Relaxed structures: HfZrO4

Biaxial strain was applied to HfZrO4 in the (100) plane. Positive strain is tensile. The atoms and the rest of the lattice relaxed, so that the only stress is the imposed one.

HfZrO4 (P-4m2), relaxed in LAK (VASP):
{"group": "P-4m2", "cell": {"a": 3.606, "c": 5.284}, "sites": [["Hf", "1a", 0, 0, 0], ["O", "2g", 0, 0.5, 0.1878], ["O", "2g", 0, 0.5, 0.693], ["Zr", "1c", 0.5, 0.5, 0.5]]}

HfZrO4 (P-4m2), relaxed in WC (SIESTA):
{"group": "P-4m2", "cell": {"a": 3.579, "c": 5.173}, "sites": [["Hf", "1a", 0, 0, 0], ["O", "2g", 0, 0.5, 0.2001], ["O", "2g", 0, 0.5, 0.7039], ["Zr", "1c", 0.5, 0.5, 0.5]]}

HfZrO4 (P-4m2), -3% biaxial strain in the (100) plane, relaxed in r2SCAN (our DFT code):
{"group": "Pmm2", "cell": {"a": 3.481, "b": 3.677, "c": 5.059}, "sites": [["Hf", "1a", 0, 0, 0.0035], ["O", "1b", 0, 0.5, 0.2027], ["O", "1b", 0, 0.5, 0.712], ["O", "1c", 0.5, 0, 0.2941], ["O", "1c", 0.5, 0, 0.7903], ["Zr", "1d", 0.5, 0.5, 0.4974]]}

HfZrO4 (P-4m2), -3% biaxial strain in the (100) plane, relaxed in PBEsol (our DFT code):
{"group": "Pmm2", "cell": {"a": 3.468, "b": 3.665, "c": 5.017}, "sites": [["Hf", "1a", 0, 0, 0.0031], ["O", "1b", 0, 0.5, 0.2071], ["O", "1b", 0, 0.5, 0.7169], ["O", "1c", 0.5, 0, 0.2904], ["O", "1c", 0.5, 0, 0.7847], ["Zr", "1d", 0.5, 0.5, 0.4978]]}

HfZrO4 (P-4m2), -3% biaxial strain in the (100) plane, relaxed in LAK (VASP):
{"group": "Pmm2", "cell": {"a": 3.498, "b": 3.696, "c": 5.126}, "sites": [["Hf", "1a", 0, 0, 0.0043], ["O", "1b", 0, 0.5, 0.1949], ["O", "1b", 0, 0.5, 0.7053], ["O", "1c", 0.5, 0, 0.2994], ["O", "1c", 0.5, 0, 0.7992], ["Zr", "1d", 0.5, 0.5, 0.4969]]}

HfZrO4 (P-4m2), -3% biaxial strain in the (100) plane, relaxed in WC (SIESTA):
{"group": "Pmm2", "cell": {"a": 3.472, "b": 3.667, "c": 5.017}, "sites": [["Hf", "1a", 0, 0, 0.0028], ["O", "1b", 0, 0.5, 0.208], ["O", "1b", 0, 0.5, 0.7196], ["O", "1c", 0.5, 0, 0.2879], ["O", "1c", 0.5, 0, 0.7837], ["Zr", "1d", 0.5, 0.5, 0.4979]]}

HfZrO4 (P-4m2), -1.5% biaxial strain in the (100) plane, relaxed in r2SCAN (our DFT code):
{"group": "Pmm2", "cell": {"a": 3.535, "b": 3.632, "c": 5.137}, "sites": [["Hf", "1a", 0, 0, 0.0021], ["O", "1b", 0, 0.5, 0.1989], ["O", "1b", 0, 0.5, 0.7044], ["O", "1c", 0.5, 0, 0.298], ["O", "1c", 0.5, 0, 0.7982], ["Zr", "1d", 0.5, 0.5, 0.4984]]}

HfZrO4 (P-4m2), -1.5% biaxial strain in the (100) plane, relaxed in PBEsol (our DFT code):
{"group": "Pmm2", "cell": {"a": 3.522, "b": 3.619, "c": 5.094}, "sites": [["Hf", "1a", 0, 0, 0.0018], ["O", "1b", 0, 0.5, 0.2033], ["O", "1b", 0, 0.5, 0.7088], ["O", "1c", 0.5, 0, 0.2943], ["O", "1c", 0.5, 0, 0.7931], ["Zr", "1d", 0.5, 0.5, 0.4986]]}

HfZrO4 (P-4m2), -1.5% biaxial strain in the (100) plane, relaxed in LAK (VASP):
{"group": "Pmm2", "cell": {"a": 3.552, "b": 3.65, "c": 5.205}, "sites": [["Hf", "1a", 0, 0, 0.0024], ["O", "1b", 0, 0.5, 0.1915], ["O", "1b", 0, 0.5, 0.6988], ["O", "1c", 0.5, 0, 0.303], ["O", "1c", 0.5, 0, 0.8062], ["Zr", "1d", 0.5, 0.5, 0.4981]]}

HfZrO4 (P-4m2), -1.5% biaxial strain in the (100) plane, relaxed in WC (SIESTA):
{"group": "Pmm2", "cell": {"a": 3.525, "b": 3.622, "c": 5.095}, "sites": [["Hf", "1a", 0, 0, 0.0017], ["O", "1b", 0, 0.5, 0.2041], ["O", "1b", 0, 0.5, 0.7112], ["O", "1c", 0.5, 0, 0.292], ["O", "1c", 0.5, 0, 0.7923], ["Zr", "1d", 0.5, 0.5, 0.4987]]}

HfZrO4 (P-4m2), +1.5% biaxial strain in the (100) plane, relaxed in r2SCAN (our DFT code):
{"group": "Pmm2", "cell": {"a": 3.547, "b": 3.643, "c": 5.294}, "sites": [["Hf", "1a", 0, 0, 0.0028], ["O", "1b", 0, 0.5, 0.1892], ["O", "1b", 0, 0.5, 0.6934], ["O", "1c", 0.5, 0, 0.3076], ["O", "1c", 0.5, 0, 0.8092], ["Zr", "1d", 0.5, 0.5, 0.4978]]}

HfZrO4 (P-4m2), +1.5% biaxial strain in the (100) plane, relaxed in PBEsol (our DFT code):
{"group": "Pmm2", "cell": {"a": 3.534, "b": 3.629, "c": 5.249}, "sites": [["Hf", "1a", 0, 0, 0.0026], ["O", "1b", 0, 0.5, 0.1933], ["O", "1b", 0, 0.5, 0.6975], ["O", "1c", 0.5, 0, 0.3041], ["O", "1c", 0.5, 0, 0.8044], ["Zr", "1d", 0.5, 0.5, 0.498]]}

HfZrO4 (P-4m2), +1.5% biaxial strain in the (100) plane, relaxed in LAK (VASP):
{"group": "Pmm2", "cell": {"a": 3.563, "b": 3.66, "c": 5.364}, "sites": [["Hf", "1a", 0, 0, 0.0035], ["O", "1b", 0, 0.5, 0.1824], ["O", "1b", 0, 0.5, 0.6882], ["O", "1c", 0.5, 0, 0.3117], ["O", "1c", 0.5, 0, 0.8165], ["Zr", "1d", 0.5, 0.5, 0.4975]]}

HfZrO4 (P-4m2), +1.5% biaxial strain in the (100) plane, relaxed in WC (SIESTA):
{"group": "Pmm2", "cell": {"a": 3.538, "b": 3.633, "c": 5.25}, "sites": [["Hf", "1a", 0, 0, 0.0023], ["O", "1b", 0, 0.5, 0.1937], ["O", "1b", 0, 0.5, 0.6998], ["O", "1c", 0.5, 0, 0.3021], ["O", "1c", 0.5, 0, 0.8039], ["Zr", "1d", 0.5, 0.5, 0.4981]]}

HfZrO4 (P-4m2), +3% biaxial strain in the (100) plane, relaxed in r2SCAN (our DFT code):
{"group": "Pmm2", "cell": {"a": 3.507, "b": 3.697, "c": 5.372}, "sites": [["Hf", "1a", 0, 0, 0.0066], ["O", "1b", 0, 0.5, 0.1841], ["O", "1b", 0, 0.5, 0.688], ["O", "1c", 0.5, 0, 0.3123], ["O", "1c", 0.5, 0, 0.8143], ["Zr", "1d", 0.5, 0.5, 0.4947]]}

HfZrO4 (P-4m2), +3% biaxial strain in the (100) plane, relaxed in PBEsol (our DFT code):
{"group": "Pmm2", "cell": {"a": 3.494, "b": 3.683, "c": 5.327}, "sites": [["Hf", "1a", 0, 0, 0.006], ["O", "1b", 0, 0.5, 0.1878], ["O", "1b", 0, 0.5, 0.6922], ["O", "1c", 0.5, 0, 0.3093], ["O", "1c", 0.5, 0, 0.8094], ["Zr", "1d", 0.5, 0.5, 0.4953]]}

HfZrO4 (P-4m2), +3% biaxial strain in the (100) plane, relaxed in LAK (VASP):
{"group": "Pmm2", "cell": {"a": 3.521, "b": 3.714, "c": 5.443}, "sites": [["Hf", "1a", 0, 0, 0.0077], ["O", "1b", 0, 0.5, 0.1781], ["O", "1b", 0, 0.5, 0.6827], ["O", "1c", 0.5, 0, 0.3157], ["O", "1c", 0.5, 0, 0.8218], ["Zr", "1d", 0.5, 0.5, 0.494]]}

HfZrO4 (P-4m2), +3% biaxial strain in the (100) plane, relaxed in WC (SIESTA):
{"group": "Pmm2", "cell": {"a": 3.498, "b": 3.686, "c": 5.328}, "sites": [["Hf", "1a", 0, 0, 0.0055], ["O", "1b", 0, 0.5, 0.188], ["O", "1b", 0, 0.5, 0.6947], ["O", "1c", 0.5, 0, 0.3074], ["O", "1c", 0.5, 0, 0.8087], ["Zr", "1d", 0.5, 0.5, 0.4956]]}

HfZrO4 (P-4m2), +3% biaxial strain in the (100) plane, other dimensions held, relaxed in r2SCAN (our DFT code):
{"group": "Pmm2", "cell": {"a": 3.589, "b": 3.697, "c": 5.372}, "sites": [["Hf", "1a", 0, 0, 0.0041], ["O", "1b", 0, 0.5, 0.1819], ["O", "1b", 0, 0.5, 0.6846], ["O", "1c", 0.5, 0, 0.3147], ["O", "1c", 0.5, 0, 0.8179], ["Zr", "1d", 0.5, 0.5, 0.4968]]}

HfZrO4 (P-4m2), +3% biaxial strain in the (100) plane, other dimensions held, relaxed in PBEsol (our DFT code):
{"group": "Pmm2", "cell": {"a": 3.576, "b": 3.683, "c": 5.327}, "sites": [["Hf", "1a", 0, 0, 0.0037], ["O", "1b", 0, 0.5, 0.1857], ["O", "1b", 0, 0.5, 0.6885], ["O", "1c", 0.5, 0, 0.3116], ["O", "1c", 0.5, 0, 0.8134], ["Zr", "1d", 0.5, 0.5, 0.4971]]}

HfZrO4 (P-4m2), +3% biaxial strain in the (100) plane, other dimensions held, relaxed in LAK (VASP):
{"group": "Pmm2", "cell": {"a": 3.606, "b": 3.714, "c": 5.443}, "sites": [["Hf", "1a", 0, 0, 0.0048], ["O", "1b", 0, 0.5, 0.1756], ["O", "1b", 0, 0.5, 0.6797], ["O", "1c", 0.5, 0, 0.3185], ["O", "1c", 0.5, 0, 0.825], ["Zr", "1d", 0.5, 0.5, 0.4964]]}

HfZrO4 (P-4m2), +3% biaxial strain in the (100) plane, other dimensions held, relaxed in WC (SIESTA):
{"group": "Pmm2", "cell": {"a": 3.579, "b": 3.686, "c": 5.328}, "sites": [["Hf", "1a", 0, 0, 0.0034], ["O", "1b", 0, 0.5, 0.1861], ["O", "1b", 0, 0.5, 0.6909], ["O", "1c", 0.5, 0, 0.3096], ["O", "1c", 0.5, 0, 0.8127], ["Zr", "1d", 0.5, 0.5, 0.4972]]}
